Relaxed structures: TaN

Biaxial strain was applied to TaN in the (10-10) plane. Positive strain is tensile. The atoms and the rest of the lattice relaxed, so that the only stress is the imposed one.

TaN (P-6m2), relaxed in optB88-vdW (VASP):
{"group": "P-6m2", "cell": {"a": 2.952, "c": 2.903}, "sites": [["N", "1b", 0, 0, 0.5], ["Ta", "1e", "2/3", "1/3", 0]]}

TaN (P-6m2), relaxed in MS-B86bl (VASP):
{"group": "P-6m2", "cell": {"a": 2.936, "c": 2.888}, "sites": [["N", "1b", 0, 0, 0.5], ["Ta", "1e", "2/3", "1/3", 0]]}

TaN (P-6m2), -1.5% biaxial strain in the (10-10) plane, relaxed in r2SCAN (our DFT code):
{"group": "Amm2", "cell": {"a": 2.841, "b": 2.892, "c": 5.127}, "sites": [["N", "2b", 0.5, 0, 0.333], ["Ta", "2a", 0, 0, 0.0004]]}

TaN (P-6m2), -1.5% biaxial strain in the (10-10) plane, relaxed in PBEsol (our DFT code):
{"group": "Amm2", "cell": {"a": 2.828, "b": 2.88, "c": 5.108}, "sites": [["N", "2b", 0.5, 0, 0.3328], ["Ta", "2a", 0, 0, 0.0005]]}

TaN (P-6m2), -1.5% biaxial strain in the (10-10) plane, relaxed in MS-B86bl (VASP):
{"group": "Amm2", "cell": {"a": 2.844, "b": 2.892, "c": 5.128}, "sites": [["N", "2b", 0.5, 0, 0.3329], ["Ta", "2a", 0, 0, 0.0004]]}

TaN (P-6m2), -1.5% biaxial strain in the (10-10) plane, relaxed in r2SCAN+SOC (our DFT code):
{"group": "Amm2", "cell": {"a": 2.84, "b": 2.891, "c": 5.125}, "sites": [["N", "2b", 0.5, 0, 0.333], ["Ta", "2a", 0, 0, 0.0004]]}

TaN (P-6m2), -1.5% biaxial strain in the (10-10) plane, relaxed in HSE06 (our DFT code):
{"group": "Amm2", "cell": {"a": 2.832, "b": 2.884, "c": 5.11}, "sites": [["N", "2b", 0.5, 0, 0.333], ["Ta", "2a", 0, 0, 0.0004]]}

TaN (P-6m2), -0.75% biaxial strain in the (10-10) plane, relaxed in r2SCAN (our DFT code):
{"group": "Amm2", "cell": {"a": 2.863, "b": 2.914, "c": 5.106}, "sites": [["N", "2b", 0.5, 0, 0.3332], ["Ta", "2a", 0, 0, 0.0001]]}

TaN (P-6m2), -0.75% biaxial strain in the (10-10) plane, relaxed in PBEsol (our DFT code):
{"group": "Amm2", "cell": {"a": 2.849, "b": 2.902, "c": 5.086}, "sites": [["N", "2b", 0.5, 0, 0.3331], ["Ta", "2a", 0, 0, 0.0002]]}

TaN (P-6m2), -0.75% biaxial strain in the (10-10) plane, relaxed in MS-B86bl (VASP):
{"group": "Amm2", "cell": {"a": 2.866, "b": 2.914, "c": 5.107}, "sites": [["N", "2b", 0.5, 0, 0.3332], ["Ta", "2a", 0, 0, 0.0002]]}

TaN (P-6m2), -0.75% biaxial strain in the (10-10) plane, relaxed in r2SCAN+SOC (our DFT code):
{"group": "Amm2", "cell": {"a": 2.861, "b": 2.913, "c": 5.104}, "sites": [["N", "2b", 0.5, 0, 0.3332], ["Ta", "2a", 0, 0, 0.0001]]}

TaN (P-6m2), -0.75% biaxial strain in the (10-10) plane, relaxed in HSE06 (our DFT code):
{"group": "Amm2", "cell": {"a": 2.854, "b": 2.905, "c": 5.091}, "sites": [["N", "2b", 0.5, 0, 0.3332], ["Ta", "2a", 0, 0, 0.0001]]}

TaN (P-6m2), +0.75% biaxial strain in the (10-10) plane, relaxed in r2SCAN (our DFT code):
{"group": "Amm2", "cell": {"a": 2.906, "b": 2.958, "c": 5.065}, "sites": [["N", "2b", 0.5, 0, 0.3334], ["Ta", "2a", 0, 0, 0.9999]]}

TaN (P-6m2), +0.75% biaxial strain in the (10-10) plane, relaxed in PBEsol (our DFT code):
{"group": "Amm2", "cell": {"a": 2.892, "b": 2.946, "c": 5.043}, "sites": [["N", "2b", 0.5, 0, 0.6665], ["Ta", "2a", 0, 0, 0.0001]]}

TaN (P-6m2), +0.75% biaxial strain in the (10-10) plane, relaxed in MS-B86bl (VASP):
{"group": "Amm2", "cell": {"a": 2.909, "b": 2.958, "c": 5.064}, "sites": [["N", "2b", 0.5, 0, 0.6666], ["Ta", "2a", 0, 0, 0.0001]]}

TaN (P-6m2), +0.75% biaxial strain in the (10-10) plane, relaxed in r2SCAN+SOC (our DFT code):
{"group": "Amm2", "cell": {"a": 2.905, "b": 2.957, "c": 5.064}, "sites": [["N", "2b", 0.5, 0, 0.6666], ["Ta", "2a", 0, 0, 0.0001]]}

TaN (P-6m2), +0.75% biaxial strain in the (10-10) plane, relaxed in HSE06 (our DFT code):
{"group": "Amm2", "cell": {"a": 2.897, "b": 2.949, "c": 5.051}, "sites": [["N", "2b", 0.5, 0, 0.6666], ["Ta", "2a", 0, 0, 0.0001]]}

TaN (P-6m2), +1.5% biaxial strain in the (10-10) plane, relaxed in r2SCAN (our DFT code):
{"group": "Amm2", "cell": {"a": 2.928, "b": 2.98, "c": 5.047}, "sites": [["N", "2b", 0.5, 0, 0.6666], ["Ta", "2a", 0, 0, 0.0001]]}

TaN (P-6m2), +1.5% biaxial strain in the (10-10) plane, relaxed in PBEsol (our DFT code):
{"group": "Amm2", "cell": {"a": 2.914, "b": 2.968, "c": 5.024}, "sites": [["N", "2b", 0.5, 0, 0.6665], ["Ta", "2a", 0, 0, 0.0002]]}

TaN (P-6m2), +1.5% biaxial strain in the (10-10) plane, relaxed in optB88-vdW (VASP):
{"group": "Amm2", "cell": {"a": 2.947, "b": 2.997, "c": 5.074}, "sites": [["N", "2b", 0.5, 0, 0.6665], ["Ta", "2a", 0, 0, 0.0001]]}

TaN (P-6m2), +1.5% biaxial strain in the (10-10) plane, relaxed in MS-B86bl (VASP):
{"group": "Amm2", "cell": {"a": 2.931, "b": 2.98, "c": 5.045}, "sites": [["N", "2b", 0.5, 0, 0.3335], ["Ta", "2a", 0, 0, 0.9999]]}

TaN (P-6m2), +1.5% biaxial strain in the (10-10) plane, relaxed in r2SCAN+SOC (our DFT code):
{"group": "Amm2", "cell": {"a": 2.926, "b": 2.979, "c": 5.046}, "sites": [["N", "2b", 0.5, 0, 0.6666], ["Ta", "2a", 0, 0, 0.0001]]}

TaN (P-6m2), +1.5% biaxial strain in the (10-10) plane, relaxed in HSE06 (our DFT code):
{"group": "Amm2", "cell": {"a": 2.919, "b": 2.971, "c": 5.034}, "sites": [["N", "2b", 0.5, 0, 0.6666], ["Ta", "2a", 0, 0, 0.0001]]}

TaN (P-6m2), +1.5% biaxial strain in the (10-10) plane, other dimensions held, relaxed in r2SCAN (our DFT code):
{"group": "Amm2", "cell": {"a": 2.928, "b": 2.98, "c": 5.086}, "sites": [["N", "2b", 0.5, 0, 0.6667], ["Ta", "2a", 0, 0, 0]]}

TaN (P-6m2), +1.5% biaxial strain in the (10-10) plane, other dimensions held, relaxed in PBEsol (our DFT code):
{"group": "Amm2", "cell": {"a": 2.914, "b": 2.968, "c": 5.065}, "sites": [["N", "2b", 0.5, 0, 0.6666], ["Ta", "2a", 0, 0, 0.0001]]}

TaN (P-6m2), +1.5% biaxial strain in the (10-10) plane, other dimensions held, relaxed in MS-B86bl (VASP):
{"group": "Amm2", "cell": {"a": 2.931, "b": 2.98, "c": 5.086}, "sites": [["N", "2b", 0.5, 0, 0.3334], ["Ta", "2a", 0, 0, 0.9999]]}

TaN (P-6m2), +1.5% biaxial strain in the (10-10) plane, other dimensions held, relaxed in r2SCAN+SOC (our DFT code):
{"group": "Amm2", "cell": {"a": 2.926, "b": 2.979, "c": 5.084}, "sites": [["N", "2b", 0.5, 0, 0.6666], ["Ta", "2a", 0, 0, 0]]}

TaN (P-6m2), +1.5% biaxial strain in the (10-10) plane, other dimensions held, relaxed in HSE06 (our DFT code):
{"group": "Amm2", "cell": {"a": 2.919, "b": 2.971, "c": 5.07}, "sites": [["N", "2b", 0.5, 0, 0.6667], ["Ta", "2a", 0, 0, 0]]}
